Relaxed structures: CuPtNi2Al2

A uniaxial stress strained CuPtNi2Al2 along [001]. Positive strain is tensile. Indices refer to the conventional cell of the ordered crystal (Amm2). The atoms and the rest of the lattice relaxed, so that the only stress is the imposed one.

CuPtNi2Al2 (Amm2), relaxed in PBEsol:
{"group": "Amm2", "cell": {"a": 3.593, "b": 3.727, "c": 11.097}, "sites": [["Al", "2b", 0.5, 0, 0.1595], ["Al", "2b", 0.5, 0, 0.8442], ["Cu", "2a", 0, 0, 0.6702], ["Ni", "2a", 0, 0, 0.0001], ["Ni", "2a", 0, 0, 0.3262], ["Pt", "2b", 0.5, 0, 0.4997]]}

CuPtNi2Al2 (Amm2), relaxed in r2SCAN+rVV10:
{"group": "Amm2", "cell": {"a": 3.595, "b": 3.725, "c": 11.074}, "sites": [["Al", "2b", 0.5, 0, 0.1599], ["Al", "2b", 0.5, 0, 0.8437], ["Cu", "2a", 0, 0, 0.6706], ["Ni", "2a", 0, 0, 0.0001], ["Ni", "2a", 0, 0, 0.326], ["Pt", "2b", 0.5, 0, 0.4997]]}

CuPtNi2Al2 (Amm2), relaxed in HSE06:
{"group": "Amm2", "cell": {"a": 3.601, "b": 3.776, "c": 11.076}, "sites": [["Al", "2b", 0.5, 0, 0.1582], ["Al", "2b", 0.5, 0, 0.8474], ["Cu", "2a", 0, 0, 0.6699], ["Ni", "2a", 0, 0, 0.001], ["Ni", "2a", 0, 0, 0.3243], ["Pt", "2b", 0.5, 0, 0.4992]]}

CuPtNi2Al2 (Amm2), -1.6% uniaxial strain along [001], relaxed in r2SCAN:
{"group": "Amm2", "cell": {"a": 3.632, "b": 3.757, "c": 10.923}, "sites": [["Al", "2b", 0.5, 0, 0.1598], ["Al", "2b", 0.5, 0, 0.8439], ["Cu", "2a", 0, 0, 0.6708], ["Ni", "2a", 0, 0, 0.0004], ["Ni", "2a", 0, 0, 0.3255], ["Pt", "2b", 0.5, 0, 0.4995]]}

CuPtNi2Al2 (Amm2), -1.6% uniaxial strain along [001], relaxed in PBEsol:
{"group": "Amm2", "cell": {"a": 3.617, "b": 3.748, "c": 10.919}, "sites": [["Al", "2b", 0.5, 0, 0.1597], ["Al", "2b", 0.5, 0, 0.844], ["Cu", "2a", 0, 0, 0.6705], ["Ni", "2a", 0, 0, 0.0003], ["Ni", "2a", 0, 0, 0.3259], ["Pt", "2b", 0.5, 0, 0.4996]]}

CuPtNi2Al2 (Amm2), -1.6% uniaxial strain along [001], relaxed in r2SCAN+rVV10:
{"group": "Amm2", "cell": {"a": 3.619, "b": 3.746, "c": 10.896}, "sites": [["Al", "2b", 0.5, 0, 0.16], ["Al", "2b", 0.5, 0, 0.8436], ["Cu", "2a", 0, 0, 0.6708], ["Ni", "2a", 0, 0, 0.0003], ["Ni", "2a", 0, 0, 0.3257], ["Pt", "2b", 0.5, 0, 0.4996]]}

CuPtNi2Al2 (Amm2), -1.6% uniaxial strain along [001], relaxed in HSE06:
{"group": "Amm2", "cell": {"a": 3.626, "b": 3.794, "c": 10.899}, "sites": [["Al", "2b", 0.5, 0, 0.1585], ["Al", "2b", 0.5, 0, 0.847], ["Cu", "2a", 0, 0, 0.6703], ["Ni", "2a", 0, 0, 0.0011], ["Ni", "2a", 0, 0, 0.324], ["Pt", "2b", 0.5, 0, 0.4991]]}

CuPtNi2Al2 (Amm2), -0.8% uniaxial strain along [001], relaxed in r2SCAN:
{"group": "Amm2", "cell": {"a": 3.62, "b": 3.745, "c": 11.012}, "sites": [["Al", "2b", 0.5, 0, 0.1598], ["Al", "2b", 0.5, 0, 0.844], ["Cu", "2a", 0, 0, 0.6707], ["Ni", "2a", 0, 0, 0.0003], ["Ni", "2a", 0, 0, 0.3257], ["Pt", "2b", 0.5, 0, 0.4996]]}

CuPtNi2Al2 (Amm2), -0.8% uniaxial strain along [001], relaxed in PBEsol:
{"group": "Amm2", "cell": {"a": 3.605, "b": 3.737, "c": 11.008}, "sites": [["Al", "2b", 0.5, 0, 0.1596], ["Al", "2b", 0.5, 0, 0.8441], ["Cu", "2a", 0, 0, 0.6703], ["Ni", "2a", 0, 0, 0.0002], ["Ni", "2a", 0, 0, 0.3261], ["Pt", "2b", 0.5, 0, 0.4996]]}

CuPtNi2Al2 (Amm2), -0.8% uniaxial strain along [001], relaxed in r2SCAN+rVV10:
{"group": "Amm2", "cell": {"a": 3.607, "b": 3.735, "c": 10.985}, "sites": [["Al", "2b", 0.5, 0, 0.16], ["Al", "2b", 0.5, 0, 0.8437], ["Cu", "2a", 0, 0, 0.6707], ["Ni", "2a", 0, 0, 0.0002], ["Ni", "2a", 0, 0, 0.3258], ["Pt", "2b", 0.5, 0, 0.4996]]}

CuPtNi2Al2 (Amm2), -0.8% uniaxial strain along [001], relaxed in HSE06:
{"group": "Amm2", "cell": {"a": 3.615, "b": 3.783, "c": 10.987}, "sites": [["Al", "2b", 0.5, 0, 0.1584], ["Al", "2b", 0.5, 0, 0.8472], ["Cu", "2a", 0, 0, 0.6701], ["Ni", "2a", 0, 0, 0.001], ["Ni", "2a", 0, 0, 0.3242], ["Pt", "2b", 0.5, 0, 0.4992]]}

CuPtNi2Al2 (Amm2), +0.8% uniaxial strain along [001], relaxed in r2SCAN:
{"group": "Amm2", "cell": {"a": 3.595, "b": 3.726, "c": 11.19}, "sites": [["Al", "2b", 0.5, 0, 0.1597], ["Al", "2b", 0.5, 0, 0.8441], ["Cu", "2a", 0, 0, 0.6705], ["Ni", "2a", 0, 0, 0.0001], ["Ni", "2a", 0, 0, 0.3259], ["Pt", "2b", 0.5, 0, 0.4997]]}

CuPtNi2Al2 (Amm2), +0.8% uniaxial strain along [001], relaxed in PBEsol:
{"group": "Amm2", "cell": {"a": 3.58, "b": 3.719, "c": 11.186}, "sites": [["Al", "2b", 0.5, 0, 0.1594], ["Al", "2b", 0.5, 0, 0.8443], ["Cu", "2a", 0, 0, 0.6701], ["Ni", "2a", 0, 0, 0], ["Ni", "2a", 0, 0, 0.3263], ["Pt", "2b", 0.5, 0, 0.4998]]}

CuPtNi2Al2 (Amm2), +0.8% uniaxial strain along [001], relaxed in r2SCAN+rVV10:
{"group": "Amm2", "cell": {"a": 3.582, "b": 3.717, "c": 11.162}, "sites": [["Al", "2b", 0.5, 0, 0.1599], ["Al", "2b", 0.5, 0, 0.8438], ["Cu", "2a", 0, 0, 0.6705], ["Ni", "2a", 0, 0, 0], ["Ni", "2a", 0, 0, 0.3261], ["Pt", "2b", 0.5, 0, 0.4998]]}

CuPtNi2Al2 (Amm2), +0.8% uniaxial strain along [001], relaxed in HSE06:
{"group": "Amm2", "cell": {"a": 3.587, "b": 3.769, "c": 11.165}, "sites": [["Al", "2b", 0.5, 0, 0.1581], ["Al", "2b", 0.5, 0, 0.8476], ["Cu", "2a", 0, 0, 0.6698], ["Ni", "2a", 0, 0, 0.001], ["Ni", "2a", 0, 0, 0.3244], ["Pt", "2b", 0.5, 0, 0.4992]]}

CuPtNi2Al2 (Amm2), +1.6% uniaxial strain along [001], relaxed in r2SCAN:
{"group": "Amm2", "cell": {"a": 3.58, "b": 3.72, "c": 11.279}, "sites": [["Al", "2b", 0.5, 0, 0.1596], ["Al", "2b", 0.5, 0, 0.8442], ["Cu", "2a", 0, 0, 0.6704], ["Ni", "2a", 0, 0, 0.326], ["Ni", "2a", 0, 0, 0], ["Pt", "2b", 0.5, 0, 0.4998]]}

CuPtNi2Al2 (Amm2), +1.6% uniaxial strain along [001], relaxed in PBEsol:
{"group": "Amm2", "cell": {"a": 3.566, "b": 3.713, "c": 11.274}, "sites": [["Al", "2b", 0.5, 0, 0.1593], ["Al", "2b", 0.5, 0, 0.8445], ["Cu", "2a", 0, 0, 0.6701], ["Ni", "2a", 0, 0, 0.3264], ["Ni", "2a", 0, 0, 0.9999], ["Pt", "2b", 0.5, 0, 0.4998]]}

CuPtNi2Al2 (Amm2), +1.6% uniaxial strain along [001], relaxed in r2SCAN+rVV10:
{"group": "Amm2", "cell": {"a": 3.568, "b": 3.711, "c": 11.251}, "sites": [["Al", "2b", 0.5, 0, 0.1598], ["Al", "2b", 0.5, 0, 0.8439], ["Cu", "2a", 0, 0, 0.6704], ["Ni", "2a", 0, 0, 0.3261], ["Ni", "2a", 0, 0, 0.9999], ["Pt", "2b", 0.5, 0, 0.4998]]}

CuPtNi2Al2 (Amm2), +1.6% uniaxial strain along [001], relaxed in HSE06:
{"group": "Amm2", "cell": {"a": 3.575, "b": 3.759, "c": 11.253}, "sites": [["Al", "2b", 0.5, 0, 0.1581], ["Al", "2b", 0.5, 0, 0.8476], ["Cu", "2a", 0, 0, 0.6696], ["Ni", "2a", 0, 0, 0.0009], ["Ni", "2a", 0, 0, 0.3244], ["Pt", "2b", 0.5, 0, 0.4993]]}

CuPtNi2Al2 (Amm2), +1.6% uniaxial strain along [001], other dimensions held, relaxed in r2SCAN:
{"group": "Amm2", "cell": {"a": 3.607, "b": 3.735, "c": 11.279}, "sites": [["Al", "2b", 0.5, 0, 0.1594], ["Al", "2b", 0.5, 0, 0.8446], ["Cu", "2a", 0, 0, 0.6702], ["Ni", "2a", 0, 0, 0.0001], ["Ni", "2a", 0, 0, 0.326], ["Pt", "2b", 0.5, 0, 0.4998]]}

CuPtNi2Al2 (Amm2), +1.6% uniaxial strain along [001], other dimensions held, relaxed in PBEsol:
{"group": "Amm2", "cell": {"a": 3.593, "b": 3.727, "c": 11.274}, "sites": [["Al", "2b", 0.5, 0, 0.1591], ["Al", "2b", 0.5, 0, 0.8448], ["Cu", "2a", 0, 0, 0.6699], ["Ni", "2a", 0, 0, 0], ["Ni", "2a", 0, 0, 0.3264], ["Pt", "2b", 0.5, 0, 0.4998]]}

CuPtNi2Al2 (Amm2), +1.6% uniaxial strain along [001], other dimensions held, relaxed in r2SCAN+rVV10:
{"group": "Amm2", "cell": {"a": 3.595, "b": 3.725, "c": 11.251}, "sites": [["Al", "2b", 0.5, 0, 0.1595], ["Al", "2b", 0.5, 0, 0.8443], ["Cu", "2a", 0, 0, 0.6702], ["Ni", "2a", 0, 0, 0], ["Ni", "2a", 0, 0, 0.3262], ["Pt", "2b", 0.5, 0, 0.4998]]}

CuPtNi2Al2 (Amm2), +1.6% uniaxial strain along [001], other dimensions held, relaxed in HSE06:
{"group": "Amm2", "cell": {"a": 3.602, "b": 3.776, "c": 11.253}, "sites": [["Al", "2b", 0.5, 0, 0.1577], ["Al", "2b", 0.5, 0, 0.8482], ["Cu", "2a", 0, 0, 0.6694], ["Ni", "2a", 0, 0, 0.001], ["Ni", "2a", 0, 0, 0.3244], ["Pt", "2b", 0.5, 0, 0.4992]]}
